Relaxed structures: SiC

In SiC, a fraction x of the Si atoms was replaced by Ge. Every composition used one cell of 8 atoms with 4 of these sites, and the atoms and the lattice relaxed.

Si3GeC4 (P-43m), relaxed in PBE (VASP):
{"group": "P-43m", "cell": {"a": 4.435}, "sites": [["C", "4e", 0.2429, 0.2429, 0.7571], ["Ge", "1b", 0.5, 0.5, 0.5], ["Si", "3d", 0, 0, 0.5]]}

SiGe3C4 (P-43m), relaxed in PBE (VASP):
{"group": "P-43m", "cell": {"a": 4.548}, "sites": [["C", "4e", 0.2427, 0.2427, 0.2427], ["Ge", "3c", 0, 0.5, 0.5], ["Si", "1a", 0, 0, 0]]}
